Relaxed structures: Sr3V2O8

Biaxial strain was applied to Sr3V2O8 in the (001) plane. Positive strain is tensile. Indices refer to the conventional cell of the ordered crystal (C2). On the hexagonal axes of the simpler crystal in which V and Sr aren't told apart, (001) is of the type {0001}. The atoms and the rest of the lattice relaxed, so that the only stress is the imposed one.

Sr3V2O8 (C2), -1.6% biaxial strain in the (001) plane, relaxed in PBEsol (VASP):
{"group": "C2", "cell": {"a": 9.525, "b": 5.487, "c": 7.461, "beta": 115.19}, "sites": [["O", "4c", 0.0173, 0.7258, 0.2998], ["O", "4c", 0.022, 0.2207, 0.3128], ["O", "4c", 0.1771, 0.4461, 0.0337], ["O", "4c", 0.2328, 0.4711, 0.6939], ["Sr", "2a", 0, 0.9908, 0], ["Sr", "4c", 0.2031, 0.9683, 0.6092], ["V", "4c", 0.094, 0.4693, 0.7822]]}

Sr3V2O8 (C2), -0.8% biaxial strain in the (001) plane, relaxed in PBEsol (VASP):
{"group": "C2", "cell": {"a": 9.603, "b": 5.532, "c": 7.439, "beta": 115.47}, "sites": [["O", "4c", 0.0164, 0.7251, 0.2989], ["O", "4c", 0.022, 0.2221, 0.313], ["O", "4c", 0.1769, 0.4449, 0.0341], ["O", "4c", 0.2323, 0.4712, 0.6944], ["Sr", "2a", 0, 0.9926, 0], ["Sr", "4c", 0.2027, 0.9678, 0.6078], ["V", "4c", 0.0938, 0.4693, 0.7817]]}

Sr3V2O8 (C2), +0.8% biaxial strain in the (001) plane, relaxed in PBEsol (VASP):
{"group": "C2", "cell": {"a": 9.758, "b": 5.621, "c": 7.396, "beta": 116.03}, "sites": [["O", "4c", 0.0144, 0.724, 0.297], ["O", "4c", 0.022, 0.2252, 0.3134], ["O", "4c", 0.1766, 0.4428, 0.0351], ["O", "4c", 0.2313, 0.4714, 0.6956], ["Sr", "2a", 0, 0.9961, 0], ["Sr", "4c", 0.2015, 0.966, 0.6046], ["V", "4c", 0.0934, 0.4692, 0.781]]}

Sr3V2O8 (C2), +1.6% biaxial strain in the (001) plane, relaxed in PBEsol (VASP):
{"group": "C2", "cell": {"a": 9.835, "b": 5.666, "c": 7.376, "beta": 116.31}, "sites": [["O", "4c", 0.0135, 0.7233, 0.2961], ["O", "4c", 0.0219, 0.2265, 0.3134], ["O", "4c", 0.1764, 0.4425, 0.0358], ["O", "4c", 0.2308, 0.4719, 0.6963], ["Sr", "2a", 0, 0.9972, 0], ["Sr", "4c", 0.2009, 0.9646, 0.6029], ["V", "4c", 0.0932, 0.4692, 0.7807]]}

Sr3V2O8 (C2), +1.6% biaxial strain in the (001) plane, other dimensions held, relaxed in PBEsol (VASP):
{"group": "C2", "cell": {"a": 9.835, "b": 5.666, "c": 7.438, "beta": 116.1}, "sites": [["O", "4c", 0.0133, 0.7231, 0.2964], ["O", "4c", 0.0219, 0.2266, 0.3128], ["O", "4c", 0.1758, 0.4436, 0.0343], ["O", "4c", 0.2308, 0.4712, 0.6967], ["Sr", "2a", 0, 0.9967, 0], ["Sr", "4c", 0.2015, 0.9647, 0.6046], ["V", "4c", 0.0933, 0.4691, 0.7811]]}
